Relaxed structures: PdPtGe

Films of PdPtGe with (100) faces were cut to different thicknesses. Each has the bulk's composition, and bare surfaces. Indices refer to the conventional cell of the ordered crystal (P4/nmm). The in-plane lattice was held at the bulk's, and all atoms relaxed.

PdPtGe (P4/nmm), relaxed in r2SCAN+SOC:
{"group": "P4/nmm", "origin": 2, "cell": {"a": 3.857, "c": 6.398}, "sites": [["Ge", "2c", 0.25, 0.25, 0.2591], ["Pd", "2c", 0.25, 0.25, 0.6329], ["Pt", "2a", 0.25, 0.75, 0]]}

The (100) surface of PdPtGe (P4/nmm), 3.8 Å film, relaxed in r2SCAN:
6
Lattice="3.86 0 0 0 6.3966 0 0 0 14.9141" pbc="T T F"
Pt 1.93 0.067 6.472
Ge 0 1.593 6.493
Pd 0 4.047 6.903
Pd 1.93 2.35 8.011
Ge 1.93 4.803 8.421
Pt 0 6.33 8.442

The (100) surface of PdPtGe (P4/nmm), 3.8 Å film, relaxed in PBEsol:
6
Lattice="3.8284 0 0 0 6.3763 0 0 0 14.9141" pbc="T T F"
Pt 1.914 0.042 6.474
Ge 0 1.605 6.482
Pd 0 4.054 6.917
Pd 1.914 2.323 7.997
Ge 1.914 4.771 8.432
Pt 0 6.334 8.44

The (100) surface of PdPtGe (P4/nmm), 3.8 Å film, relaxed in r2SCAN+SOC:
6
Lattice="3.8567 0 0 0 6.399 0 0 0 14.9141" pbc="T T F"
Pt 1.928 0.06 6.481
Ge 0 1.599 6.48
Pd 0 4.053 6.907
Pd 1.928 2.346 8.007
Ge 1.928 4.8 8.434
Pt 0 6.339 8.434

The (100) surface of PdPtGe (P4/nmm), 5.7 Å film, relaxed in r2SCAN:
9
Lattice="3.86 0 0 0 6.3966 0 0 0 16.8282" pbc="T T F"
Ge 0 1.606 6.394
Pt 1.93 0.139 6.497
Pd 0 3.971 6.927
Pt 0 0.001 8.414
Pd 1.93 2.327 8.414
Ge 1.93 4.781 8.414
Pd 0 3.971 9.901
Pt 1.93 0.139 10.331
Ge 0 1.606 10.434

The (100) surface of PdPtGe (P4/nmm), 5.7 Å film, relaxed in PBEsol:
9
Lattice="3.8284 0 0 0 6.3763 0 0 0 16.8282" pbc="T T F"
Ge 0 1.621 6.413
Pt 1.914 0.114 6.504
Pd 0 3.981 6.938
Pt 0 0.014 8.414
Pd 1.914 2.291 8.414
Ge 1.914 4.744 8.414
Pd 0 3.981 9.89
Pt 1.914 0.114 10.325
Ge 0 1.621 10.416

The (100) surface of PdPtGe (P4/nmm), 5.7 Å film, relaxed in r2SCAN+SOC:
9
Lattice="3.8567 0 0 0 6.399 0 0 0 16.8282" pbc="T T F"
Ge 0 1.607 6.389
Pt 1.928 0.133 6.504
Pd 0 3.979 6.923
Pt 0 0.005 8.414
Pd 1.928 2.325 8.414
Ge 1.928 4.778 8.414
Pd 0 3.979 9.905
Pt 1.928 0.133 10.324
Ge 0 1.607 10.439

The (100) surface of PdPtGe (P4/nmm), 7.7 Å film, relaxed in r2SCAN:
12
Lattice="3.86 0 0 0 6.3966 0 0 0 18.7423" pbc="T T F"
Ge 0 1.623 6.379
Pt 1.93 0.14 6.466
Pd 0 3.987 6.975
Pt 0 0.056 8.402
Ge 1.93 4.785 8.351
Pd 1.93 2.35 8.451
Pd 0 4.046 10.291
Pt 1.93 6.341 10.34
Ge 0 1.612 10.392
Pd 1.93 2.41 11.768
Pt 0 6.256 12.277
Ge 1.93 4.773 12.363

The (100) surface of PdPtGe (P4/nmm), 7.7 Å film, relaxed in PBEsol:
12
Lattice="3.8284 0 0 0 6.3763 0 0 0 18.7423" pbc="T T F"
Ge 0 1.605 6.407
Pt 1.914 0.071 6.486
Pd 0 3.972 7.002
Pt 0 0.042 8.411
Pd 1.914 2.294 8.419
Ge 1.914 4.722 8.402
Ge 0 1.655 10.341
Pd 0 4.082 10.323
Pt 1.914 6.334 10.332
Pd 1.914 2.404 11.74
Ge 1.914 4.771 12.335
Pt 0 6.305 12.256

The (100) surface of PdPtGe (P4/nmm), 7.7 Å film, relaxed in r2SCAN+SOC:
12
Lattice="3.8567 0 0 0 6.399 0 0 0 18.7423" pbc="T T F"
Ge 0 1.625 6.38
Pt 1.928 0.132 6.473
Pd 0 3.995 6.973
Pt 0 0.058 8.403
Ge 1.928 4.781 8.356
Pd 1.928 2.348 8.45
Pd 0 4.051 10.292
Pt 1.928 6.341 10.339
Ge 0 1.618 10.387
Pd 1.928 2.404 11.769
Pt 0 6.267 12.269
Ge 1.928 4.774 12.363

The (100) surface of PdPtGe (P4/nmm), 9.6 Å film, relaxed in r2SCAN:
15
Lattice="3.86 0 0 0 6.3966 0 0 0 20.6564" pbc="T T F"
Pt 1.93 0.131 6.447
Ge 0 1.601 6.36
Pd 0 3.947 6.996
Ge 1.93 4.783 8.334
Pt 0 0.056 8.377
Pd 1.93 2.361 8.619
Ge 0 1.642 10.328
Pd 0 4.04 10.328
Pt 1.93 6.29 10.328
Pd 1.93 2.361 12.038
Pt 0 0.056 12.279
Ge 1.93 4.783 12.322
Pd 0 3.947 13.66
Pt 1.93 0.131 14.21
Ge 0 1.601 14.296

The (100) surface of PdPtGe (P4/nmm), 9.6 Å film, relaxed in PBEsol:
15
Lattice="3.8284 0 0 0 6.3763 0 0 0 20.6564" pbc="T T F"
Ge 0 1.615 6.409
Pt 1.914 0.093 6.479
Pd 0 3.964 7.024
Pt 0 0.065 8.397
Ge 1.914 4.743 8.381
Pd 1.914 2.324 8.581
Ge 0 1.665 10.328
Pd 0 4.049 10.328
Pt 1.914 6.289 10.328
Pd 1.914 2.324 12.075
Pt 0 0.065 12.259
Ge 1.914 4.743 12.275
Pd 0 3.964 13.633
Pt 1.914 0.093 14.178
Ge 0 1.615 14.248

The (100) surface of PdPtGe (P4/nmm), 9.6 Å film, relaxed in r2SCAN+SOC:
15
Lattice="3.8567 0 0 0 6.399 0 0 0 20.6564" pbc="T T F"
Ge 0 1.605 6.361
Pt 1.928 0.125 6.457
Pd 0 3.959 6.994
Ge 1.928 4.778 8.342
Pt 0 0.058 8.38
Pd 1.928 2.358 8.619
Ge 0 1.644 10.328
Pd 0 4.042 10.328
Pt 1.928 6.293 10.328
Pd 1.928 2.358 12.037
Pt 0 0.058 12.277
Ge 1.928 4.778 12.314
Pd 0 3.959 13.663
Pt 1.928 0.125 14.199
Ge 0 1.605 14.296
